Relaxed structures: Hf3Ta3NbC7

One point defect at a time was put into Hf3Ta3NbC7: Nb-on-Hf antisite (site 1 of 3); Hf vacancy (site 3 of 3); Ta vacancy (site 3 of 3). The perfect cell has 28 atoms. Its lattice was held, and the atoms relaxed.

Hf3Ta3NbC7 (P1), relaxed in r2SCAN:
28
Lattice="-5.3152 1.6045 -0.0008 0 6.4179 0 0.965 -3.2089 -9.5636" pbc="T T T"
C -2.876 0 -8.848
C -2.876 3.209 -8.848
Ta -1.437 -1.604 -8.216
Ta -1.437 1.605 -8.216
C -0.012 0 -7.519
C -0.012 3.209 -7.519
Ta -3.887 0 -6.843
Ta -3.887 3.209 -6.843
C -2.446 1.605 -6.205
C -2.446 4.814 -6.205
Hf -0.986 0 -5.468
Hf -0.986 3.209 -5.468
C -4.831 0 -4.788
C -4.831 3.209 -4.788
Hf -3.371 1.605 -4.09
Hf -3.371 4.813 -4.09
C -1.901 0 -3.372
C -1.901 3.209 -3.372
Ta -0.468 1.605 -2.708
Ta -0.468 4.814 -2.708
C -4.36 1.605 -2.057
C -4.36 4.814 -2.057
Nb -2.908 3.209 -1.362
Nb -2.908 6.418 -1.362
C -1.46 1.604 -0.69
C -1.46 4.813 -0.69
Hf -5.307 1.604 -0.004
Hf -5.307 4.813 -0.004

Hf3Ta3NbC7 (P1), relaxed in r2SCAN+D3(BJ):
28
Lattice="-5.2988 1.5994 -0.0008 0 6.3977 0 0.962 -3.1988 -9.5339" pbc="T T T"
C -2.867 0 -8.821
C -2.867 3.199 -8.821
Ta -1.433 -1.599 -8.19
Ta -1.433 1.599 -8.19
C -0.012 0 -7.495
C -0.012 3.199 -7.495
Ta -3.875 0 -6.822
Ta -3.875 3.199 -6.822
C -2.439 1.599 -6.185
C -2.439 4.798 -6.185
Hf -0.983 0 -5.45
Hf -0.983 3.199 -5.45
C -4.816 0 -4.773
C -4.816 3.199 -4.773
Hf -3.36 1.6 -4.077
Hf -3.36 4.798 -4.077
C -1.895 0 -3.362
C -1.895 3.199 -3.362
Ta -0.466 1.6 -2.701
Ta -0.466 4.799 -2.701
C -4.345 1.6 -2.05
C -4.345 4.799 -2.05
Nb -2.899 3.199 -1.357
Nb -2.899 6.397 -1.357
C -1.456 1.599 -0.688
C -1.456 4.798 -0.688
Hf -5.291 1.599 -0.004
Hf -5.291 4.798 -0.004

A neutral Nb-on-Hf antisite (site 1 of 3) in Hf3Ta3NbC7 (P1), 28-atom cell, relaxed in r2SCAN:
28
Lattice="-5.3152 1.6045 -0.0008 0 6.4179 0 0.965 -3.2089 -9.5636" pbc="T T T"
C -2.884 3.218 -8.856
C -2.887 -0.007 -8.85
Ta -1.445 -1.61 -8.226
Ta -1.443 1.61 -8.231
C -0.013 0.005 -7.527
C -0.011 3.205 -7.535
Ta -3.885 -0.005 -6.859
Ta -3.885 3.215 -6.854
C -2.453 1.605 -6.204
C -2.451 4.813 -6.212
Hf -0.985 0 -5.472
Hf -0.982 3.211 -5.476
C 0.483 -1.605 -4.788
C 0.483 1.605 -4.787
Hf -3.375 1.603 -4.082
Hf -3.37 4.813 -4.085
C -1.897 0 -3.365
C -1.893 3.209 -3.372
Ta -0.473 1.601 -2.701
Ta -0.465 4.821 -2.695
C -4.361 1.607 -2.042
C -4.359 4.809 -2.049
Nb -2.915 3.193 -1.342
Nb -2.899 6.424 -1.346
C -1.45 1.593 -0.683
C -1.447 4.824 -0.688
Nb -5.3 1.609 -0.007
Hf -5.308 4.815 -0.005

A neutral Nb-on-Hf antisite (site 1 of 3) in Hf3Ta3NbC7 (P1), 28-atom cell, relaxed in PBEsol (doubtful: it relaxed to a cell whose proportions differ from the given one's by over 8%):
28
Lattice="-5.2823 1.5943 -0.001 0 6.3772 0 0.9587 -3.1886 -9.507" pbc="T T T"
C -2.871 -0.01 -8.803
C -2.869 3.2 -8.809
Ta -1.439 -1.599 -8.175
Ta -1.44 1.599 -8.179
C -0.016 0.004 -7.482
C -0.012 3.185 -7.494
Ta -3.865 -0.004 -6.813
Ta -3.866 3.193 -6.81
C -2.439 1.595 -6.167
C -2.436 4.783 -6.175
Hf -0.98 0 -5.438
Hf -0.978 3.19 -5.444
C 0.48 -1.595 -4.758
C 0.48 1.595 -4.757
Hf -3.351 1.593 -4.057
Hf -3.347 4.783 -4.064
C -1.882 3.189 -3.35
C -1.885 0 -3.343
Ta -0.464 1.591 -2.69
Ta -0.46 4.788 -2.686
C -4.328 1.597 -2.024
C -4.325 4.779 -2.035
Nb -2.889 3.179 -1.337
Nb -2.881 6.382 -1.34
C -1.442 1.581 -0.68
C -1.44 4.795 -0.685
Nb -5.27 1.597 -0.006
Hf -5.276 4.784 -0.004

A neutral Nb-on-Hf antisite (site 1 of 3) in Hf3Ta3NbC7 (P1), 28-atom cell, relaxed in r2SCAN+D3(BJ):
28
Lattice="-5.2988 1.5994 -0.0008 0 6.3977 0 0.962 -3.1988 -9.5339" pbc="T T T"
C -2.878 -0.007 -8.823
C -2.876 3.208 -8.829
Ta -1.44 -1.605 -8.2
Ta -1.439 1.605 -8.204
C -0.014 0.004 -7.503
C -0.012 3.195 -7.512
Ta -3.874 -0.005 -6.836
Ta -3.875 3.204 -6.831
C -2.445 1.6 -6.184
C -2.443 4.798 -6.192
Hf -0.982 0 -5.454
Hf -0.979 3.2 -5.459
C 0.482 -1.6 -4.772
C 0.482 1.6 -4.772
Hf -3.364 1.598 -4.07
Hf -3.359 4.798 -4.073
C -1.891 -0.001 -3.355
C -1.888 3.199 -3.362
Ta -0.47 1.597 -2.694
Ta -0.463 4.805 -2.689
C -4.346 1.602 -2.035
C -4.344 4.794 -2.042
Nb -2.904 3.184 -1.339
Nb -2.89 6.403 -1.342
C -1.445 1.588 -0.681
C -1.442 4.809 -0.686
Nb -5.285 1.604 -0.007
Hf -5.292 4.799 -0.004

A neutral Hf vacancy (site 3 of 3) in Hf3Ta3NbC7 (P1), 28-atom cell, relaxed in r2SCAN:
27
Lattice="-5.3152 1.6045 -0.0008 0 6.4179 0 0.965 -3.2089 -9.5636" pbc="T T T"
Hf 0.954 3.212 -9.552
C -2.886 3.209 -8.86
C -2.877 -0.002 -8.846
Ta -1.489 -1.57 -8.098
Ta -1.498 1.573 -8.12
C -0.032 0.003 -7.549
C -0.042 3.211 -7.506
Ta -3.907 0.019 -6.773
Ta -4.006 3.177 -6.788
C -2.53 1.643 -6.245
C -2.505 4.77 -6.249
Hf -0.981 3.212 -5.465
C -4.793 3.244 -4.756
C -4.771 6.384 -4.767
Hf -3.354 1.586 -4.151
Hf -3.271 4.843 -4.126
C -1.869 3.205 -3.381
C -1.88 0.001 -3.275
Ta -0.416 1.578 -2.822
Ta -0.407 4.843 -2.806
C -4.341 1.608 -2.07
C -4.336 4.812 -2.066
Nb -2.862 3.198 -1.399
Nb -2.876 6.421 -1.357
C -1.47 1.606 -0.69
C -1.472 4.813 -0.69
Hf 0 3.208 -0.028

A neutral Hf vacancy (site 3 of 3) in Hf3Ta3NbC7 (P1), 28-atom cell, relaxed in PBEsol (doubtful: it relaxed to a cell whose proportions differ from the given one's by over 8%):
27
Lattice="-5.2823 1.5943 -0.001 0 6.3772 0 0.9587 -3.1886 -9.507" pbc="T T T"
Hf 0.949 3.192 -9.498
C -2.859 -0.002 -8.801
C -2.866 3.188 -8.808
Ta -1.469 -1.565 -8.07
Ta -1.478 1.567 -8.084
C -0.029 0.002 -7.494
C -0.035 3.189 -7.465
Ta -3.968 3.161 -6.755
Ta -3.876 0.016 -6.742
C -2.496 1.625 -6.203
C -2.478 4.748 -6.206
Hf -0.977 3.191 -5.434
C -4.771 3.216 -4.731
C -4.755 6.35 -4.742
Hf -3.335 1.577 -4.122
Hf -3.26 4.81 -4.098
C -1.865 3.186 -3.358
C -1.873 0.001 -3.267
Ta -0.424 1.572 -2.789
Ta -0.416 4.809 -2.78
C -4.313 1.598 -2.053
C -4.31 4.782 -2.052
Nb -2.852 3.18 -1.382
Nb -2.87 6.381 -1.344
C -1.463 1.595 -0.686
C -1.465 4.782 -0.687
Hf -5.279 4.781 -0.026

A neutral Hf vacancy (site 3 of 3) in Hf3Ta3NbC7 (P1), 28-atom cell, relaxed in r2SCAN+D3(BJ):
27
Lattice="-5.2988 1.5994 -0.0008 0 6.3977 0 0.962 -3.1988 -9.5339" pbc="T T T"
Hf 0.952 3.202 -9.523
C -2.868 -0.002 -8.82
C -2.876 3.199 -8.833
Ta -1.482 -1.566 -8.076
Ta -1.491 1.568 -8.097
C -0.032 0.002 -7.522
C -0.041 3.2 -7.484
Ta -3.893 0.019 -6.753
Ta -3.99 3.168 -6.767
C -2.517 1.635 -6.224
C -2.494 4.757 -6.227
Hf -0.979 3.202 -5.448
C -4.76 6.366 -4.753
C -4.78 3.232 -4.743
Hf -3.344 1.581 -4.138
Hf -3.263 4.828 -4.113
C -1.865 3.195 -3.37
C -1.875 0.001 -3.269
Ta -0.418 1.574 -2.811
Ta -0.408 4.828 -2.796
C -4.328 1.603 -2.063
C -4.323 4.797 -2.059
Nb -2.855 3.189 -1.393
Nb -2.869 6.401 -1.352
C -1.465 1.6 -0.688
C -1.468 4.797 -0.687
Hf 0.001 3.197 -0.027

A neutral Ta vacancy (site 3 of 3) in Hf3Ta3NbC7 (P1), 28-atom cell, relaxed in r2SCAN:
27
Lattice="-5.3152 1.6045 -0.0008 0 6.4179 0 0.965 -3.2089 -9.5636" pbc="T T T"
C -2.864 -0.004 -8.842
C -2.873 3.212 -8.845
Ta -1.438 -1.607 -8.224
Ta -1.453 1.599 -8.188
C -0.016 0.001 -7.525
C -0.013 3.206 -7.523
Ta -3.905 -0.005 -6.841
Ta -3.906 3.217 -6.814
C -2.459 1.613 -6.199
C -2.451 4.805 -6.206
Hf -1.001 -0.018 -5.416
Hf -0.995 3.228 -5.404
C -4.792 -0.002 -4.94
C 0.459 1.61 -4.781
Hf -3.465 1.579 -4.075
Hf -3.377 4.834 -4.053
C -1.974 0.062 -3.367
C -1.953 3.143 -3.379
Ta -0.477 1.599 -2.715
C -4.284 1.681 -2.011
C -4.252 4.753 -2.019
Nb -2.796 3.234 -1.436
Nb -2.893 6.401 -1.432
C -1.442 1.6 -0.696
C -1.52 4.813 -0.577
Hf -5.293 1.58 -0.067
Hf -5.285 4.835 -0.05

A neutral Ta vacancy (site 3 of 3) in Hf3Ta3NbC7 (P1), 28-atom cell, relaxed in PBEsol (doubtful: it relaxed to a cell whose proportions differ from the given one's by over 8%):
27
Lattice="-5.2823 1.5943 -0.001 0 6.3772 0 0.9587 -3.1886 -9.507" pbc="T T T"
C -2.851 -0.003 -8.798
C -2.857 3.191 -8.798
Ta -1.43 -1.598 -8.175
Ta -1.448 1.591 -8.135
C -0.016 0.002 -7.48
C -0.014 3.186 -7.479
Ta -3.873 -0.005 -6.809
Ta -3.881 3.197 -6.777
C -2.439 1.602 -6.16
C -2.433 4.776 -6.169
Hf -0.99 -0.018 -5.388
Hf -0.986 3.206 -5.379
C -4.762 -0.002 -4.896
C 0.463 1.599 -4.752
Hf -3.432 1.571 -4.055
Hf -3.352 4.801 -4.033
C -1.934 3.132 -3.355
C -1.951 0.054 -3.344
Ta -0.471 1.592 -2.699
C -4.265 1.66 -2.004
C -4.241 4.73 -2.01
Nb -2.79 3.21 -1.412
Nb -2.88 6.363 -1.414
C -1.441 1.59 -0.692
C -1.511 4.782 -0.592
Hf -5.265 1.573 -0.06
Hf -5.26 4.803 -0.046

A neutral Ta vacancy (site 3 of 3) in Hf3Ta3NbC7 (P1), 28-atom cell, relaxed in r2SCAN+D3(BJ):
27
Lattice="-5.2988 1.5994 -0.0008 0 6.3977 0 0.962 -3.1988 -9.5339" pbc="T T T"
C -2.856 -0.004 -8.816
C -2.865 3.202 -8.819
Ta -1.434 -1.602 -8.198
Ta -1.448 1.594 -8.162
C -0.016 0.002 -7.502
C -0.013 3.196 -7.5
Ta -3.892 -0.005 -6.821
Ta -3.893 3.207 -6.794
C -2.45 1.608 -6.179
C -2.443 4.791 -6.186
Hf -0.997 -0.019 -5.399
Hf -0.991 3.218 -5.387
C -4.778 -0.002 -4.92
C 0.459 1.605 -4.766
Hf -3.452 1.574 -4.063
Hf -3.366 4.819 -4.041
C -1.965 0.059 -3.356
C -1.945 3.136 -3.368
Ta -0.475 1.594 -2.707
C -4.273 1.673 -2.006
C -4.243 4.741 -2.014
Nb -2.79 3.223 -1.429
Nb -2.885 6.381 -1.426
C -1.438 1.595 -0.694
C -1.515 4.798 -0.58
Hf -5.278 1.575 -0.067
Hf -5.27 4.82 -0.05
